Relaxed structures from a DFT study of I on Te's site in Te (P3121)

They can include metastable forms and reference structures, such as a clean host or a free molecule. Learned potentials proposed many of the starting structures, and made any amorphous part.

A periodic cell (ITe53, charge +1), relaxed in r2SCAN+rVV10:
54
Lattice="-13.4167 0 0 -6.7084 -11.6192 0 -6.7084 3.8731 11.8911" pbc="T T T"
Te -13.999 -8.827 0.014
Te -11.78 -4.977 0.031
Te -7.321 -4.913 0.008
Te -5.092 -1.058 0.006
Te -9.486 -1.045 0.034
Te -16.232 -4.974 0.068
Te -16.66 -7.675 1.978
Te -12.222 -7.749 1.996
Te -7.74 -7.744 1.964
Te -14.464 -3.855 2
Te -9.971 -3.915 2.014
Te -5.533 -3.843 1.986
I -12.528 0.013 1.999
Te -7.684 0.022 2.004
Te -3.319 0.02 1.996
Te -13.982 -6.714 3.945
Te -9.485 -6.68 3.891
Te -18.449 -6.639 3.921
Te -16.238 -2.801 3.944
Te -7.275 -2.801 3.95
Te -9.455 1.04 3.942
Te -11.71 -2.927 4.004
Te -5.056 1.054 3.959
Te -14.284 1.235 4.195
Te -14.044 -8.853 5.94
Te -22.899 -8.822 5.945
Te -18.473 -8.755 5.937
Te -16.247 -4.922 5.948
Te -11.744 -4.983 5.981
Te -20.707 -4.923 5.95
Te -18.491 -1.065 5.974
Te -14.093 -0.994 5.958
Te -9.491 -1.02 5.969
Te -12.26 -7.795 7.933
Te -16.692 -7.71 7.907
Te -18.922 -3.861 7.935
Te -14.473 -3.85 7.927
Te -9.926 -3.856 7.941
Te -7.666 0.012 7.931
Te -12.274 0.059 7.935
Te -21.058 -7.728 7.958
Te -16.678 -0.002 7.971
Te -14.042 -6.781 9.882
Te -22.866 -6.747 9.896
Te -18.471 -6.685 9.881
Te -20.677 -2.84 9.895
Te -16.221 -2.822 9.883
Te -11.708 -2.769 9.865
Te -18.442 1.012 9.923
Te -14.018 1.092 9.913
Te -9.506 1.052 9.88
Te -7.618 2.611 11.633
Te -11.726 -4.818 11.85
Te -16.245 -4.952 11.88

A periodic cell (ITe53, charge -1), relaxed in r2SCAN+rVV10:
54
Lattice="-13.4167 0 0 -6.7084 -11.6192 0 -6.7084 3.8731 11.8911" pbc="T T T"
Te -13.978 -8.825 0.009
Te -11.809 -4.913 0.021
Te -9.509 -1.048 0.005
Te -14.514 -3.838 1.926
Te -16.675 -7.67 1.954
Te -12.164 -7.719 1.996
Te -7.728 -7.748 1.961
Te -9.996 -3.857 2.032
Te -5.528 -3.852 1.984
Te -7.552 0.034 2.038
Te -3.142 -0.017 1.98
I -12.205 0.224 2.284
Te -18.463 -6.724 3.905
Te -13.941 -6.723 3.932
Te -9.482 -6.749 3.91
Te -16.282 -2.835 3.897
Te -4.971 0.993 3.928
Te -11.771 -2.893 4.005
Te -7.285 -2.83 3.956
Te -9.23 1.113 4
Te -14.227 1.169 4.206
Te -22.983 -8.908 5.922
Te -13.97 -8.873 5.942
Te -18.468 -8.816 5.928
Te -20.735 -4.941 5.941
Te -16.29 -4.914 5.894
Te -11.778 -4.996 5.962
Te -18.494 -1.06 5.993
Te -14.122 -1.025 6
Te -9.487 -1.011 5.962
Te -21.065 -7.757 7.944
Te -16.64 -7.731 7.921
Te -9.945 -3.852 7.925
Te -18.895 -3.84 7.936
Te -14.469 -3.828 7.918
Te -12.193 -7.757 7.972
Te -7.699 0.022 7.976
Te -16.623 0.051 8.004
Te -12.145 0.062 8.039
Te -11.805 -2.868 9.848
Te -9.72 0.966 9.834
Te -22.826 -6.762 9.903
Te -14.01 -6.832 9.935
Te -18.422 -6.737 9.871
Te -20.68 -2.842 9.887
Te -16.24 -2.815 9.861
Te -18.52 1.093 9.931
Te -14.046 1.095 9.921
Te -7.504 2.568 11.685
Te -11.81 -4.931 11.814
Te -9.677 -1.152 11.844
Te -16.255 -4.958 11.872
Te -14.077 -1.035 11.888
Te -11.79 2.777 11.864

A periodic cell (ITe53, atomic moments summing to 0.6 μB), relaxed in r2SCAN+rVV10:
54
Lattice="-13.4167 0 0 -6.7084 -11.6192 0 -6.7084 3.8731 11.8911" pbc="T T T"
Te -13.991 -8.828 0.013
Te -2.904 -5.002 0.002
Te -11.793 -4.938 0.026
Te -7.335 -4.906 0.009
Te -9.508 -1.048 0.031
Te -16.687 -7.68 1.965
Te -12.202 -7.731 1.997
Te -7.747 -7.733 1.965
Te -14.52 -3.854 1.95
Te -9.986 -3.879 2.024
Te -5.527 -3.845 1.991
Te -7.639 0.022 2.012
Te -3.245 0.014 1.984
I -12.37 0.133 2.164
Te -18.463 -6.679 3.918
Te -13.975 -6.716 3.938
Te -9.494 -6.696 3.906
Te -16.27 -2.812 3.915
Te -5.022 1.036 3.943
Te -11.75 -2.894 3.998
Te -7.279 -2.811 3.955
Te -9.354 1.068 3.967
Te -14.246 1.22 4.209
Te -14.017 -8.856 5.939
Te -22.954 -8.841 5.949
Te -18.473 -8.784 5.943
Te -16.274 -4.903 5.921
Te -11.766 -4.971 5.967
Te -20.715 -4.926 5.951
Te -18.486 -1.05 5.983
Te -14.101 -0.988 5.976
Te -9.487 -1.028 5.952
Te -12.232 -7.774 7.939
Te -16.674 -7.718 7.908
Te -18.906 -3.852 7.941
Te -9.942 -3.857 7.935
Te -14.482 -3.829 7.916
Te -7.696 0.005 7.945
Te -21.076 -7.741 7.95
Te -16.642 0.029 7.979
Te -12.187 0.063 7.991
Te -9.646 0.98 9.823
Te -22.858 -6.756 9.904
Te -14.03 -6.798 9.897
Te -18.454 -6.708 9.875
Te -20.678 -2.846 9.896
Te -16.233 -2.8 9.869
Te -11.759 -2.826 9.864
Te -18.472 1.05 9.918
Te -14.012 1.094 9.917
Te -7.559 2.606 11.622
Te -11.779 -4.885 11.843
Te -16.254 -4.931 11.876
Te -11.782 2.803 11.887

A periodic cell (ITe53, charge -1), relaxed in r2SCAN+rVV10:
54
Lattice="-13.4167 0 0 -6.7084 -11.6192 0 -6.7084 3.8731 11.8911" pbc="T T T"
Te -13.946 -8.836 0.04
Te -11.704 -4.913 0.013
Te -7.253 -4.892 0.015
Te -5.003 -0.997 0.005
Te -16.277 -5.147 0.088
Te -9.432 -1.046 0.068
Te -14.507 -3.881 1.929
Te -16.725 -7.794 1.965
Te -12.152 -7.674 1.995
Te -7.697 -7.667 1.995
Te -5.458 -3.82 1.983
Te -9.881 -3.749 2
I -12.547 0.05 1.974
Te -7.589 0.071 2.003
Te -3.198 0.057 1.997
Te -13.938 -6.623 3.904
Te -9.437 -6.529 3.85
Te -7.216 -2.717 3.908
Te -9.394 1.123 3.903
Te -4.96 1.078 3.939
Te -18.416 -6.73 3.957
Te -16.194 -2.867 3.957
Te -11.652 -2.771 3.961
Te -14.284 1.312 4.223
Te -13.968 -8.763 5.927
Te -20.717 -4.956 5.93
Te -11.675 -4.871 5.934
Te -22.861 -8.887 5.956
Te -18.527 -8.925 5.998
Te -16.293 -5.102 5.978
Te -14.169 -1.234 6.017
Te -18.46 -1.118 5.967
Te -9.41 -0.954 5.966
Te -21.044 -7.716 7.941
Te -16.656 -7.694 7.908
Te -12.229 -7.655 7.923
Te -14.444 -3.853 7.896
Te -18.94 -3.828 7.919
Te -9.875 -3.811 7.932
Te -12.31 -0.009 7.906
Te -7.606 0.076 7.93
Te -16.638 -0.003 7.952
Te -14.025 -6.533 9.793
Te -16.184 -2.729 9.845
Te -22.814 -6.71 9.898
Te -18.415 -6.62 9.876
Te -20.663 -2.773 9.91
Te -11.659 -2.777 9.865
Te -18.401 1.097 9.905
Te -13.979 1.112 9.898
Te -9.437 1.142 9.855
Te -7.661 2.526 11.591
Te -11.824 -4.963 11.821
Te -16.163 -4.869 11.864

A periodic cell (ITe116, charge -1), relaxed in r2SCAN+rVV10:
117
Lattice="11.1806 11.6192 5.9455 -11.1806 11.6192 -5.9455 -6.7084 11.6192 11.8911" pbc="T T T"
I -10.054 11.866 -3.588
Te -5.039 8.776 -1.964
Te -9.518 16.515 -1.993
Te -5.094 16.453 -1.991
Te -7.028 12.734 -1.909
Te -0.76 21.944 -0.205
Te -5.053 6.702 0.018
Te -0.602 6.694 -0.008
Te -7.214 10.634 0.017
Te -2.796 10.577 0.017
Te -5.035 14.365 0.015
Te -9.516 14.456 0.007
Te -0.592 14.469 0.027
Te -2.94 18.195 -0.043
Te -11.766 18.313 0
Te -7.324 18.293 0.008
Te -1.071 19.357 1.91
Te -3.165 23.15 1.89
Te -1.043 3.854 1.978
Te 3.457 3.885 1.97
Te -3.254 7.725 2.005
Te 1.23 7.707 1.953
Te -5.452 11.612 2.026
Te -1.01 11.606 1.996
Te 3.437 11.591 1.979
Te -12.218 15.474 1.987
Te -7.72 15.471 1.985
Te -3.26 15.49 2.013
Te 1.214 15.491 2.003
Te -5.515 19.318 1.974
Te -14.484 19.399 2.031
Te -10.011 19.358 1.989
Te 3.425 19.359 2.001
Te -2.834 4.918 3.941
Te -9.543 16.517 3.946
Te -2.817 20.394 3.912
Te -5.006 24.221 3.904
Te -0.563 8.748 3.957
Te 3.876 8.741 3.964
Te -5.052 8.773 3.988
Te -7.295 12.634 3.97
Te 1.657 12.646 3.965
Te 6.12 12.62 3.96
Te -2.796 12.652 3.981
Te -5.069 16.502 3.972
Te 3.9 16.509 3.966
Te -0.56 16.562 3.967
Te -11.79 20.418 3.98
Te -7.292 20.373 3.957
Te 1.663 20.376 3.995
Te -0.842 24.464 4.239
Te 6.12 10.538 5.937
Te 1.65 10.566 5.943
Te -9.536 14.446 5.941
Te 8.353 14.419 5.938
Te -11.778 18.335 5.95
Te -7.311 18.31 5.943
Te -2.846 18.327 5.902
Te 1.667 18.318 5.941
Te -9.495 22.177 5.943
Te -5.053 22.192 5.919
Te -7.297 26.071 5.942
Te -2.799 10.57 5.961
Te -5.062 14.434 5.954
Te 3.888 14.447 5.954
Te -0.576 14.484 5.954
Te -13.996 22.237 6.004
Te -0.672 22.249 6.025
Te -2.889 26.056 5.953
Te -5.535 11.562 7.923
Te -1.031 11.608 7.945
Te 3.46 11.592 7.917
Te -7.753 15.477 7.92
Te -3.286 15.471 7.928
Te 1.197 15.493 7.946
Te 5.685 15.476 7.924
Te -9.981 19.345 7.93
Te -5.514 19.342 7.919
Te -1.069 19.349 7.911
Te 3.436 19.37 7.931
Te -12.103 23.232 7.938
Te -7.701 23.218 7.924
Te -3.311 23.24 7.941
Te -9.991 27.072 7.92
Te 1.165 23.231 7.962
Te -5.554 27.11 7.951
Te -7.346 12.508 9.912
Te -2.83 12.636 9.934
Te 1.676 12.63 9.906
Te -9.543 16.502 9.905
Te -5.111 16.476 9.893
Te -0.63 16.524 9.908
Te 3.892 16.517 9.909
Te -7.298 20.38 9.9
Te -2.846 20.37 9.9
Te 1.614 20.372 9.896
Te -0.621 24.249 9.943
Te -9.473 24.26 9.913
Te -5.093 24.281 9.924
Te -2.83 28.148 9.896
Te -7.34 28.163 9.936
Te -5.186 32.073 9.959
Te -5.1 14.451 11.849
Te -0.602 14.436 11.873
Te -2.856 18.302 11.868
Te 1.609 18.278 11.855
Te 6.118 18.347 11.945
Te -5.065 22.19 11.895
Te -0.598 22.169 11.909
Te 3.858 22.163 11.877
Te -2.83 26.072 11.891
Te -5.087 29.968 11.907
Te -0.979 19.31 13.919
Te 3.357 19.316 13.867
Te 1.219 23.205 13.883
Te -1.028 27.088 13.868
Te 1.442 20.25 15.79

A periodic cell (ITe116, atomic moments summing to 0.6 μB), relaxed in r2SCAN+rVV10:
117
Lattice="11.1806 11.6192 5.9455 -11.1806 11.6192 -5.9455 -6.7084 11.6192 11.8911" pbc="T T T"
I -10.196 11.737 -3.746
Te -5.051 8.782 -1.973
Te -9.534 16.54 -1.99
Te -5.083 16.505 -1.985
Te -7.155 12.701 -1.944
Te -0.807 22.01 -0.274
Te -5.059 6.709 0.01
Te -0.602 6.71 -0.007
Te -7.247 10.626 0.004
Te -2.803 10.589 0.005
Te -5.066 14.423 0.001
Te -9.52 14.478 0.007
Te -0.595 14.47 0.02
Te -2.871 18.241 0.003
Te -11.767 18.335 -0.001
Te -7.316 18.321 0.005
Te -1.069 19.352 1.945
Te -3.254 23.204 1.935
Te -1.057 3.867 1.975
Te 3.432 3.885 1.971
Te -3.262 7.728 1.996
Te 1.206 7.729 1.963
Te -5.472 11.623 1.997
Te -1.02 11.616 1.987
Te 3.426 11.6 1.974
Te -12.186 15.487 1.994
Te -7.729 15.493 1.976
Te -3.278 15.491 1.989
Te 1.209 15.484 1.995
Te -5.523 19.341 1.976
Te -14.455 19.374 2.007
Te -10.006 19.369 1.99
Te 3.429 19.353 1.989
Te -2.834 4.949 3.928
Te 6.108 12.636 3.949
Te -9.554 16.531 3.944
Te -2.833 20.405 3.934
Te -5.055 24.256 3.926
Te -5.057 8.781 3.976
Te -0.581 8.775 3.955
Te 3.875 8.768 3.961
Te 1.648 12.65 3.96
Te -7.296 12.653 3.956
Te -2.809 12.655 3.972
Te -5.073 16.528 3.966
Te -0.577 16.534 3.968
Te 3.893 16.512 3.96
Te -11.796 20.419 3.975
Te -7.304 20.395 3.958
Te 1.652 20.35 3.987
Te -0.855 24.48 4.235
Te -7.308 10.562 5.922
Te 1.646 10.572 5.942
Te 6.109 10.561 5.934
Te 3.884 14.445 5.945
Te 8.348 14.44 5.93
Te -9.542 14.456 5.936
Te -5.059 14.457 5.945
Te -11.777 18.336 5.947
Te -7.312 18.324 5.937
Te -2.838 18.336 5.92
Te 1.666 18.307 5.947
Te -9.513 22.185 5.946
Te -5.061 22.206 5.929
Te -7.305 26.077 5.941
Te -2.847 26.082 5.948
Te -2.802 10.577 5.956
Te -0.574 14.465 5.958
Te -14.005 22.226 5.981
Te -0.664 22.274 6.023
Te -5.509 11.569 7.891
Te -1.03 11.61 7.942
Te 3.441 11.598 7.918
Te -7.759 15.486 7.915
Te -3.274 15.477 7.924
Te 1.201 15.483 7.947
Te 5.673 15.48 7.918
Te -9.987 19.356 7.926
Te -5.52 19.357 7.916
Te -1.053 19.361 7.905
Te 3.441 19.368 7.927
Te -12.167 23.233 7.928
Te -7.726 23.227 7.924
Te -3.305 23.248 7.938
Te -9.993 27.093 7.923
Te -5.548 27.11 7.941
Te 1.177 23.252 7.954
Te -7.348 12.552 9.851
Te -2.826 12.638 9.926
Te 1.661 12.636 9.91
Te -9.547 16.521 9.899
Te -5.083 16.517 9.893
Te -0.613 16.529 9.907
Te 3.883 16.526 9.902
Te -7.304 20.397 9.898
Te -2.845 20.39 9.891
Te 1.624 20.388 9.89
Te -9.51 24.275 9.905
Te -5.098 24.287 9.918
Te -0.619 24.268 9.931
Te -2.815 28.14 9.899
Te -7.331 28.155 9.928
Te -5.117 32.03 9.915
Te -5.071 14.483 11.863
Te -0.596 14.453 11.887
Te -2.838 18.326 11.867
Te 1.617 18.303 11.859
Te 6.122 18.341 11.918
Te -5.069 22.198 11.887
Te -0.614 22.175 11.89
Te -2.829 26.069 11.889
Te -5.068 29.954 11.895
Te -1.018 19.339 13.891
Te 3.395 19.322 13.851
Te 1.188 23.209 13.858
Te -1.034 27.09 13.866
Te 1.518 20.302 15.794

A periodic cell (ITe116, charge +1), relaxed in r2SCAN+rVV10:
117
Lattice="11.1806 11.6192 5.9455 -11.1806 11.6192 -5.9455 -6.7084 11.6192 11.8911" pbc="T T T"
I -10.332 11.615 -3.97
Te -5.054 8.772 -1.969
Te -7.262 12.653 -1.982
Te -9.539 16.549 -1.986
Te -5.069 16.526 -1.986
Te -0.903 21.996 -0.266
Te -5.06 6.699 0.003
Te -0.596 6.726 -0.011
Te -7.277 10.609 -0.006
Te -2.811 10.591 -0.003
Te -9.521 14.492 0.007
Te -5.07 14.454 -0.015
Te -0.592 14.458 0.01
Te -11.765 18.349 -0.001
Te -7.306 18.33 -0.001
Te -2.814 18.263 0.058
Te -1.052 3.877 1.956
Te 3.424 3.899 1.971
Te -3.27 7.727 1.991
Te 1.183 7.751 1.977
Te -5.497 11.622 1.98
Te -1.032 11.62 1.985
Te 3.424 11.611 1.976
Te -12.143 15.504 2.003
Te -7.725 15.499 1.973
Te -3.285 15.509 1.973
Te 1.199 15.48 1.996
Te -1.045 19.35 1.998
Te 3.447 19.34 1.997
Te -14.421 19.362 1.996
Te -9.996 19.369 1.997
Te -5.53 19.353 1.987
Te -3.338 23.234 1.978
Te -2.817 4.96 3.901
Te -5.057 8.778 3.973
Te -0.592 8.789 3.962
Te 3.859 8.783 3.966
Te 1.649 12.64 3.967
Te 6.105 12.647 3.959
Te -7.29 12.661 3.953
Te -2.814 12.653 3.972
Te -9.537 16.525 3.964
Te -5.068 16.542 3.974
Te -0.585 16.504 3.981
Te 3.895 16.502 3.963
Te 1.665 20.322 3.995
Te -11.783 20.413 3.983
Te -7.307 20.396 3.971
Te -2.839 20.404 3.967
Te -5.106 24.277 3.958
Te -0.901 24.472 4.219
Te -7.289 10.587 5.918
Te 1.647 10.571 5.947
Te 6.077 10.577 5.943
Te 3.879 14.439 5.943
Te 8.342 14.444 5.934
Te -9.526 14.451 5.945
Te -5.046 14.477 5.949
Te -7.3 18.325 5.941
Te -2.816 18.34 5.937
Te -5.073 22.212 5.945
Te -7.312 26.073 5.94
Te -2.79 26.081 5.928
Te -2.812 10.587 5.953
Te -0.579 14.444 5.962
Te -11.775 18.329 5.954
Te 1.668 18.291 5.96
Te -13.972 22.21 5.958
Te -9.519 22.191 5.956
Te -0.659 22.282 6.005
Te -5.51 11.599 7.902
Te -1.024 11.612 7.934
Te 3.428 11.602 7.93
Te -7.743 15.48 7.933
Te -3.256 15.499 7.922
Te 1.21 15.478 7.941
Te 5.661 15.483 7.917
Te -9.987 19.356 7.934
Te -5.519 19.366 7.921
Te -1.023 19.375 7.909
Te 3.448 19.361 7.934
Te -12.194 23.235 7.932
Te -7.738 23.236 7.934
Te -3.3 23.244 7.945
Te 1.187 23.256 7.945
Te -9.986 27.112 7.926
Te -5.548 27.104 7.932
Te -7.363 12.568 9.841
Te -2.805 12.633 9.924
Te 1.651 12.634 9.92
Te -9.536 16.513 9.909
Te -0.567 16.528 9.921
Te 3.885 16.528 9.906
Te -5.042 16.563 9.9
Te -7.303 20.41 9.901
Te -2.824 20.402 9.891
Te 1.655 20.398 9.905
Te -9.525 24.273 9.909
Te -5.086 24.28 9.927
Te -0.597 24.277 9.927
Te -7.299 28.148 9.937
Te -2.802 28.113 9.905
Te -5.045 31.983 9.904
Te -5.047 14.523 11.869
Te -0.583 14.462 11.897
Te -2.828 18.337 11.86
Te 6.129 18.334 11.899
Te 1.672 18.353 11.895
Te -5.068 22.2 11.889
Te -0.614 22.188 11.877
Te -2.823 26.065 11.897
Te -5.032 29.923 11.896
Te 3.51 19.355 13.845
Te 1.173 23.232 13.849
Te -1.08 19.373 13.868
Te -1.029 27.094 13.871
Te 1.683 20.397 15.862

A periodic cell (ITe53, charge +1), relaxed in HSE06:
54
Lattice="-13.4167 0 0 -6.7084 -11.6192 0 -6.7084 3.8731 11.8911" pbc="T T T"
Te -13.981 -8.796 0.014
Te -11.755 -4.947 0.042
Te -7.296 -4.886 0.011
Te -9.462 -1.028 0.036
Te -5.073 -1.025 0.006
Te -16.212 -4.937 0.069
Te -7.777 -7.743 1.949
Te -12.255 -7.756 1.993
Te -16.696 -7.669 1.966
Te -14.502 -3.862 2.017
Te -9.998 -3.923 2.02
Te -5.565 -3.839 1.984
I -12.614 0.006 1.993
Te -7.726 0.019 2
Te -3.357 0.018 1.991
Te -18.436 -6.667 3.917
Te -13.966 -6.74 3.947
Te -9.466 -6.713 3.895
Te -9.443 1.028 3.942
Te -11.694 -2.942 4
Te -16.225 -2.83 3.958
Te -7.261 -2.831 3.951
Te -5.043 1.023 3.958
Te -14.295 1.233 4.2
Te -22.854 -8.801 5.935
Te -14.016 -8.815 5.932
Te -18.457 -8.716 5.926
Te -20.681 -4.886 5.951
Te -16.227 -4.885 5.952
Te -11.719 -4.941 5.984
Te -18.468 -1.027 5.974
Te -9.468 -0.97 5.965
Te -14.072 -0.932 5.985
Te -12.287 -7.811 7.92
Te -16.726 -7.711 7.902
Te -18.951 -3.861 7.934
Te -14.5 -3.852 7.926
Te -9.96 -3.861 7.936
Te -7.694 0.019 7.93
Te -12.307 0.073 7.943
Te -21.087 -7.74 7.952
Te -16.709 -0.009 7.968
Te -22.852 -6.79 9.896
Te -14.033 -6.835 9.857
Te -18.458 -6.723 9.88
Te -20.659 -2.873 9.9
Te -16.207 -2.857 9.889
Te -11.694 -2.812 9.867
Te -18.424 0.975 9.93
Te -9.465 1.033 9.896
Te -14.002 1.062 9.923
Te -7.629 2.609 11.62
Te -16.23 -4.921 11.877
Te -11.707 -4.806 11.857

A periodic cell (ITe53, net moment 1 μB), relaxed in HSE06:
54
Lattice="-13.4167 0 0 -6.7084 -11.6192 0 -6.7084 3.8731 11.8911" pbc="T T T"
Te -13.972 -8.791 0.01
Te -11.764 -4.893 0.028
Te -7.3 -4.88 0.018
Te -5.028 -1.033 -0.001
Te -9.486 -1.013 0.056
Te -14.557 -3.86 1.95
Te -16.725 -7.703 1.962
Te -12.245 -7.746 1.982
Te -7.795 -7.739 1.958
Te -10.033 -3.887 2.019
Te -5.556 -3.852 1.987
Te -7.674 0.014 1.997
Te -3.271 0.006 1.964
I -12.424 0.172 2.232
Te -13.964 -6.754 3.935
Te -18.439 -6.711 3.92
Te -9.485 -6.736 3.92
Te -16.244 -2.842 3.922
Te -4.986 1.009 3.933
Te -11.745 -2.925 3.989
Te -7.252 -2.839 3.954
Te -9.322 1.058 3.961
Te -14.233 1.235 4.209
Te -13.972 -8.821 5.933
Te -18.448 -8.742 5.942
Te -16.24 -4.871 5.933
Te -9.473 -0.988 5.929
Te -22.928 -8.803 5.962
Te -20.688 -4.886 5.953
Te -11.742 -4.939 5.97
Te -18.448 -1 5.979
Te -14.075 -0.924 5.994
Te -21.126 -7.757 7.943
Te -12.248 -7.787 7.925
Te -16.703 -7.732 7.905
Te -18.958 -3.858 7.933
Te -9.998 -3.868 7.929
Te -14.521 -3.835 7.912
Te -7.788 -0.001 7.948
Te -16.709 0.029 7.975
Te -12.254 0.043 7.968
Te -9.652 0.931 9.827
Te -22.853 -6.787 9.908
Te -14.009 -6.843 9.871
Te -18.433 -6.746 9.874
Te -20.67 -2.872 9.898
Te -11.746 -2.877 9.873
Te -16.218 -2.832 9.878
Te -18.471 1.042 9.924
Te -13.981 1.053 9.928
Te -7.511 2.642 11.609
Te -16.231 -4.901 11.872
Te -11.749 -4.875 11.867
Te -9.59 -1.085 11.888

A periodic cell (ITe53, charge -1), relaxed in HSE06:
54
Lattice="-13.4167 0 0 -6.7084 -11.6192 0 -6.7084 3.8731 11.8911" pbc="T T T"
Te -7.316 -4.881 0.025
Te -11.777 -4.849 0.024
Te -9.457 -1.017 0.042
Te -16.727 -7.706 1.934
Te -14.576 -3.858 1.905
Te -3.16 -0.038 1.932
Te -7.798 -7.766 1.966
Te -12.219 -7.741 1.969
Te -10.058 -3.856 2.027
Te -5.549 -3.869 1.992
Te -7.584 0.012 2.001
I -12.247 0.286 2.396
Te -18.433 -6.766 3.909
Te -13.934 -6.763 3.924
Te -9.491 -6.768 3.927
Te -16.248 -2.856 3.896
Te -4.924 0.981 3.904
Te -11.777 -2.908 3.999
Te -7.248 -2.845 3.958
Te -9.155 1.103 3.987
Te -14.234 1.185 4.214
Te -18.422 -8.776 5.938
Te -13.897 -8.82 5.939
Te -16.25 -4.881 5.912
Te -9.459 -0.96 5.929
Te -22.972 -8.847 5.958
Te -11.76 -4.951 5.962
Te -20.697 -4.896 5.95
Te -18.44 -0.98 5.989
Te -14.096 -0.954 6.003
Te -21.136 -7.79 7.934
Te -16.659 -7.761 7.905
Te -18.959 -3.855 7.927
Te -10.028 -3.872 7.922
Te -14.529 -3.848 7.908
Te -12.213 -7.757 7.967
Te -12.223 0.017 8.002
Te -7.816 0.012 7.978
Te -16.711 0.059 7.995
Te -9.757 0.89 9.822
Te -13.995 -6.881 9.926
Te -22.821 -6.793 9.912
Te -18.401 -6.777 9.853
Te -20.676 -2.87 9.89
Te -11.807 -2.94 9.869
Te -16.227 -2.829 9.864
Te -13.994 1.034 9.93
Te -18.524 1.117 9.956
Te -7.407 2.58 11.68
Te -9.664 -1.109 11.837
Te -20.659 -4.923 11.889
Te -16.232 -4.909 11.868
Te -11.787 -4.942 11.852
Te -11.706 2.817 11.873

A periodic cell (ITe53, charge +1), relaxed in DD-RSH-CAM:
54
Lattice="-13.4167 0 0 -6.7084 -11.6192 0 -6.7084 3.8731 11.8911" pbc="T T T"
Te -13.995 -8.817 0.015
Te -11.772 -4.963 0.036
Te -7.313 -4.904 0.008
Te -9.449 -1.055 0.008
Te -5.085 -1.046 0.006
Te -16.226 -4.962 0.066
Te -12.233 -7.751 1.996
Te -16.671 -7.669 1.973
Te -7.755 -7.74 1.958
Te -14.482 -3.863 2.008
Te -9.975 -3.918 2.017
Te -5.545 -3.842 1.985
I -12.568 0.013 1.997
Te -7.71 0.018 2.005
Te -3.335 0.019 1.996
Te -18.443 -6.652 3.922
Te -13.978 -6.725 3.947
Te -9.475 -6.687 3.896
Te -11.706 -2.939 4
Te -16.231 -2.808 3.954
Te -7.266 -2.813 3.953
Te -5.055 1.042 3.958
Te -9.43 1.053 3.968
Te -14.283 1.234 4.195
Te -22.874 -8.822 5.935
Te -14.031 -8.834 5.94
Te -18.474 -8.738 5.939
Te -16.239 -4.911 5.948
Te -11.738 -4.968 5.982
Te -20.697 -4.91 5.953
Te -18.486 -1.05 5.976
Te -14.104 -0.959 5.985
Te -9.482 -1.014 5.963
Te -12.264 -7.803 7.923
Te -16.705 -7.712 7.903
Te -18.929 -3.86 7.933
Te -9.942 -3.857 7.936
Te -14.483 -3.849 7.923
Te -7.682 0.019 7.921
Te -12.279 0.067 7.94
Te -21.074 -7.736 7.961
Te -16.691 -0.004 7.97
Te -22.865 -6.752 9.896
Te -14.051 -6.809 9.858
Te -18.469 -6.699 9.877
Te -20.67 -2.851 9.894
Te -16.214 -2.834 9.886
Te -11.703 -2.786 9.867
Te -18.441 0.998 9.919
Te -9.482 1.048 9.889
Te -14.008 1.074 9.912
Te -7.622 2.611 11.633
Te -16.24 -4.943 11.879
Te -11.723 -4.812 11.858

A periodic cell (ITe53, net moment 1 μB), relaxed in DD-RSH-CAM:
54
Lattice="-13.4167 0 0 -6.7084 -11.6192 0 -6.7084 3.8731 11.8911" pbc="T T T"
Te -13.987 -8.814 0.013
Te -2.897 -4.986 -0.001
Te -11.78 -4.922 0.024
Te -7.326 -4.898 0.012
Te -9.47 -1.052 0.011
Te -16.698 -7.685 1.961
Te -12.219 -7.735 1.992
Te -7.765 -7.734 1.965
Te -14.533 -3.859 1.95
Te -10.001 -3.879 2.02
Te -5.539 -3.846 1.988
Te -7.658 0.019 2.01
Te -3.26 0.01 1.978
I -12.405 0.154 2.175
Te -18.453 -6.694 3.918
Te -13.971 -6.728 3.938
Te -9.491 -6.705 3.91
Te -16.261 -2.822 3.92
Te -5.009 1.025 3.941
Te -11.743 -2.913 3.998
Te -7.268 -2.821 3.958
Te -9.325 1.079 3.99
Te -14.241 1.216 4.207
Te -22.928 -8.84 5.94
Te -18.473 -8.765 5.95
Te -13.998 -8.841 5.935
Te -16.263 -4.896 5.926
Te -9.487 -1.018 5.949
Te -11.76 -4.962 5.971
Te -20.708 -4.914 5.954
Te -18.474 -1.032 5.984
Te -14.105 -0.956 5.998
Te -12.234 -7.782 7.928
Te -16.684 -7.728 7.909
Te -18.924 -3.851 7.934
Te -9.967 -3.858 7.929
Te -14.494 -3.823 7.907
Te -7.731 0.008 7.938
Te -21.1 -7.75 7.955
Te -16.669 0.029 7.981
Te -12.199 0.061 7.993
Te -9.64 0.966 9.827
Te -22.861 -6.754 9.905
Te -14.022 -6.821 9.888
Te -18.45 -6.718 9.871
Te -20.676 -2.855 9.894
Te -16.225 -2.814 9.871
Te -11.753 -2.846 9.869
Te -18.48 1.05 9.917
Te -13.998 1.071 9.919
Te -7.549 2.615 11.622
Te -16.248 -4.922 11.878
Te -11.773 -4.88 11.854
Te -11.764 2.816 11.883
